Crystal record: BaCaPd4P4 (I4/mmm)

This crystal was derived from BaPd2As2 (P4/mmm) by replacing 50% of the Ba by Ca in an ordered pattern, then replacing As by P.

r2SCAN: meta-GGA DFT (VASP), gave the structure
PBEsol: plane-wave DFT (VASP), relaxed for itself
PET-OMAD-S: machine-learned potential, relaxed for itself

Computing times, on virtual CPUs of a shared Intel Xeon server
Method | k-points | One run
r2SCAN (VASP) | 6×6×6 | not given
r2SCAN (GPAW) | 6×6×6 | 4.3 min on 8 CPUs
PBEsol (VASP) | 6×6×6 | not given
PET-OMAD-S | n/a | under 1 s on 1 CPU
One run is the wall time to compute the 10-atom cell from scratch, at fixed geometry with those k-points, plus any analysis of its bands, orbitals and charges, which differs between methods.

The formation energy's elemental references include orthorhombic P. The density of states is a broadened average over interpolated bands, and can be 20% or more from the value at the Fermi level itself.

Method | Formation energy (eV/atom) | Volume per atom (Å³) | Bulk modulus (GPa) | Density of states at E_F (states/eV per atom)
r2SCAN | −0.830 | 18.12 | n/a | 0.30
PBEsol | −0.828 | 17.58 | n/a | 0.32
PET-OMAD-S | −0.840 | 17.60 | 107 | n/a

It has no band gap in r2SCAN, and the states at the Fermi level are mainly Pd d and P p.

At 0 K, PET-OMAD-S finds no imaginary vibration in a supercell of 80 atoms.

The crystal is tetragonal (I4/mmm). Its primitive cell in JSON:
{"lattice_angstrom": [[-4.231, 4.231, 0.0], [-4.231, -4.231, 0.0], [4.231, 0.0, 5.0597]], "species": ["P", "P", "P", "P", "Pd", "Pd", "Pd", "Pd", "Ca", "Ba"], "fractional": [[0.3855, 0.8855, 0.771], [0.8855, 0.3855, 0.771], [0.1145, 0.6145, 0.229], [0.6145, 0.1145, 0.229], [0.0, 0.0, 0.5], [0.5, 0.5, 0.5], [0.5, 0.0, 0.5], [0.0, 0.5, 0.5], [0.0, 0.0, 0.0], [0.5, 0.5, 0.0]]}